Tetragonal HfAgPtZn from first principles

HfAgPtZn was built from HfRhPtZn (I-4m2) by replacing Rh by Ag.

How was it computed?
r2SCAN: meta-GGA DFT, gave the structure
HSE06: hybrid DFT, relaxed for itself

Computing times, on virtual CPUs of a shared AMD EPYC server
Method | k-points | One run
r2SCAN | 12×12×12 | 95 s on 1 CPU
r2SCAN+SOC | 12×12×12 | 73 s on 1 CPU
HSE06 | 10×10×10 | 55 s on 8 CPUs
HISS+SOC | 10×10×10 | 4 min on 16 CPUs
One run is the wall time to compute the 4-atom cell from scratch, at fixed geometry with those k-points, plus any analysis of its bands, orbitals and charges, which differs between methods.

The cell's proportions changed by 24% as it relaxed. To within 0.02 Å, the relaxed crystal has the higher symmetry F-43m. A machine-learned potential finds that this structure, once disturbed, distorts and gains at least 15 meV per atom. In a test of crystals so near a higher symmetry, about one in twenty had stopped over 1 meV per atom short of its minimum. The plasma energy is the unscreened one, from the bands' slopes on the Fermi surface, which was sampled on a fine grid of its own, and not on the k-mesh. It is not the plasmon's energy, which is shifted by transitions between bands. Among metals that have been measured, Drude fits to optical data mostly come within 10% of such values for simple and noble metals. They are up to about 40% lower for transition metals and their compounds, and lower still for strongly correlated ones. The mean over directions is a root mean square. Spin-orbit coupling can matter with Hf and Pt: in tests on metals with 5d elements, it lowered the plasma energy by 5% typically and 17% at most. The product ρλ of resistivity and mean free path follows from the Fermi surface alone, which was sampled on a fine grid of its own, and not on the k-mesh. It assumes one mean free path λ for all electrons, and gives neither ρ nor λ by itself. The smaller it is, the less resistivity a thin film's or wire's surfaces add. As a guide to real films it is rough: among metals that have been measured, fits to resistivity against thickness match it for some, and are larger for most, at times tenfold. The mean over directions is a harmonic one. Spin-orbit coupling can matter with Hf and Pt: in tests on W and Pt, it raised ρλ by 10 to 25%. HSE06 tends to make a metal's bands too wide and its moments too large, so a GGA is often nearer to measurement.

Where are the atoms?
The crystal is tetragonal (I-4m2). Its primitive cell in fractional coordinates:
a, b, c = 4.555, 4.555, 4.555 Å; α, β, γ = 119.99°, 119.99°, 90.01°
Zn 0.5 0.5 0
Ag 0.25 0.75 0.5
Hf 0 0 0
Pt 0.75 0.25 0.5

What does the calculation predict?
Property | Method and value
Formation energy (eV/atom) | r2SCAN gives −0.508, HSE06 gives −0.543
Volume per atom (Å³) | r2SCAN gives 16.71, HSE06 gives 16.90
Drude plasma energy (mean over directions), in eV | r2SCAN gives 4.87
Resistivity times mean free path, ρλ (mean over directions), in 10⁻¹⁶ Ω m² | r2SCAN gives 12.1

It has no band gap in r2SCAN. It has none in HSE06 or HISS+SOC either. The machine-learned potential MACE-MPA-0 has no result, as it relaxes the crystal to another structure.

What is known of its stability?
At 0 K, PBEsol in a DFT program finds no imaginary vibration at the zone centre.